Relaxed structures: HfZr2TiN2

In HfZr2TiN2, a fraction x of the Ti atoms was replaced by V. Every composition used one cell of 12 atoms with 2 of these sites, and the atoms and the lattice relaxed.

HfZr2TiN2 (Amm2), relaxed in N12 (VASP):
{"group": "Amm2", "cell": {"a": 3.197, "b": 7.59, "c": 7.186}, "sites": [["Hf", "2a", 0, 0, 0.2984], ["N", "2a", 0, 0, 0.9933], ["N", "2b", 0.5, 0, 0.5102], ["Ti", "2a", 0, 0, 0.702], ["Zr", "4e", 0.5, 0.206, 0.9981]]}

HfZr2TiN2 (Amm2), relaxed in r2SCAN+SOC (our DFT code):
{"group": "Amm2", "cell": {"a": 3.222, "b": 7.672, "c": 7.269}, "sites": [["Hf", "2a", 0, 0, 0.2982], ["N", "2a", 0, 0, 0.9916], ["N", "2b", 0.5, 0, 0.5124], ["Ti", "2a", 0, 0, 0.7002], ["Zr", "4e", 0.5, 0.2058, 0.9988]]}

HfZr2TiN2 (Amm2), relaxed in HSE06 (our DFT code):
{"group": "Amm2", "cell": {"a": 3.209, "b": 7.633, "c": 7.265}, "sites": [["Hf", "2a", 0, 0, 0.2985], ["N", "2a", 0, 0, 0.9909], ["N", "2b", 0.5, 0, 0.5141], ["Ti", "2a", 0, 0, 0.6995], ["Zr", "4e", 0.5, 0.2049, 0.9985]]}

Hf2Zr4TiVN4 (Imm2), relaxed in PBEsol (our DFT code):
{"group": "Imm2", "cell": {"a": 6.354, "b": 7.632, "c": 7.125}, "sites": [["Hf", "2a", 0, 0, 0.7018], ["Hf", "2b", 0, 0.5, 0.2001], ["N", "2a", 0, 0, 0.0149], ["N", "2b", 0, 0.5, 0.5073], ["N", "4c", 0.2463, 0, 0.4838], ["Ti", "2b", 0, 0.5, 0.7982], ["V", "2a", 0, 0, 0.3012], ["Zr", "8e", 0.2498, 0.207, 0.0022]]}

Hf2Zr4TiVN4 (Imm2), relaxed in N12 (VASP):
{"group": "Imm2", "cell": {"a": 6.357, "b": 7.604, "c": 7.095}, "sites": [["Hf", "2a", 0, 0, 0.7009], ["Hf", "2b", 0, 0.5, 0.2005], ["N", "2a", 0, 0, 0.0124], ["N", "2b", 0, 0.5, 0.5059], ["N", "4c", 0.2471, 0, 0.4866], ["Ti", "2b", 0, 0.5, 0.7973], ["V", "2a", 0, 0, 0.3], ["Zr", "8e", 0.2497, 0.2069, 0.0025]]}

Hf2Zr4TiVN4 (Imm2), relaxed in r2SCAN+SOC (our DFT code):
{"group": "Imm2", "cell": {"a": 6.402, "b": 7.695, "c": 7.169}, "sites": [["Hf", "2a", 0, 0, 0.7013], ["Hf", "2b", 0, 0.5, 0.2003], ["N", "2a", 0, 0, 0.0144], ["N", "2b", 0, 0.5, 0.5077], ["N", "4c", 0.2463, 0, 0.4844], ["Ti", "2b", 0, 0.5, 0.7992], ["V", "2a", 0, 0, 0.3014], ["Zr", "8e", 0.2496, 0.2072, 0.0017]]}

Hf2Zr4TiVN4 (Imm2), relaxed in HSE06 (our DFT code):
{"group": "Imm2", "cell": {"a": 6.374, "b": 7.657, "c": 7.159}, "sites": [["Hf", "2a", 0, 0, 0.7008], ["Hf", "2b", 0, 0.5, 0.2], ["N", "2a", 0, 0, 0.0149], ["N", "2b", 0, 0.5, 0.5086], ["N", "4c", 0.2465, 0, 0.4828], ["Ti", "2b", 0, 0.5, 0.7999], ["V", "2a", 0, 0, 0.3024], ["Zr", "8e", 0.2496, 0.2066, 0.002]]}

HfZr2VN2 (Amm2), relaxed in r2SCAN (our DFT code):
{"group": "Amm2", "cell": {"a": 3.182, "b": 7.719, "c": 7.072}, "sites": [["Hf", "2a", 0, 0, 0.2998], ["N", "2a", 0, 0, 0.9859], ["N", "2b", 0.5, 0, 0.519], ["V", "2a", 0, 0, 0.6999], ["Zr", "4e", 0.5, 0.2085, 0.9977]]}
